Computed properties of TiNi3AlGa (Pmm2)

This crystal was built from TaNi3Al2 (P4/mmm) by making a 1 + 1 superlattice of Al and Ga (100) planes, then rearranging the Ga and Al atoms into a pattern of space group P4mm, then replacing Ta by Ti.

How was it computed?
PBEsol: plane-wave DFT (VASP), gave the structure

Computing times, on virtual CPUs of a shared Intel Xeon server
Method | k-points | One run
PBEsol (VASP) | 14×14×4 | 2 min on 2 CPUs
One run is the wall time to compute the 6-atom cell from scratch, at fixed geometry with those k-points, plus any analysis of its bands, orbitals and charges, which differs between methods.

The properties listed below are for a state with no moment on Ni. Optical values are for the mean permittivity over polarisations, from direct transitions, broadened by 0.1 eV or more, and lack excitons, local fields and phonons. They have a k-mesh of their own (24×24×8), which can leave them a few per cent off. Free electrons have Gaussian fillings of 0.2 eV here, and an assumed damping of 0.1 eV. In tests on known metals, the reflectance of orange or red light was typically 5 points off, but up to 30 in coloured ones such as copper and gold. In tests on known crystals, the index and extinction at 193 nm were typically 0.1 off, and at times 0.6. The density of states is a broadened average over interpolated bands, and can be 20% or more from the value at the Fermi level itself.

What does the calculation predict?
Formation energy (eV/atom): PBEsol gives −0.512
Volume per atom (Å³): PBEsol gives 12.21
Reflectance at 589 nm (%): PBEsol gives 44.3
Refractive index at 589 nm: PBEsol gives 3.22
Extinction coefficient at 193 nm: PBEsol gives 2.50
Density of states at E_F (states/eV per atom): PBEsol gives 0.76

It has no band gap in PBEsol, and the states at the Fermi level are mainly Ni d and Ti d.

What is known of its stability?
The machine-learned potential PET-OMat-S relaxes the crystal into a higher symmetry, or very nearly so.

Where are the atoms?
The crystal is orthorhombic (Pmm2). Its primitive cell in JSON:
{"lattice_angstrom": [[0.0, 0.0, 2.7532], [2.9256, 0.0, 0.0], [0.0, 9.0971, 0.0]], "species": ["Ga", "Al", "Ni", "Ni", "Ni", "Ti"], "fractional": [[0.0, 0.0, 0.6631], [0.0, 0.0, 0.3404], [0.5, 0.5, 0.5014], [0.5, 0.5, 0.8197], [0.5, 0.5, 0.1844], [0.0, 0.0, 0.0017]]}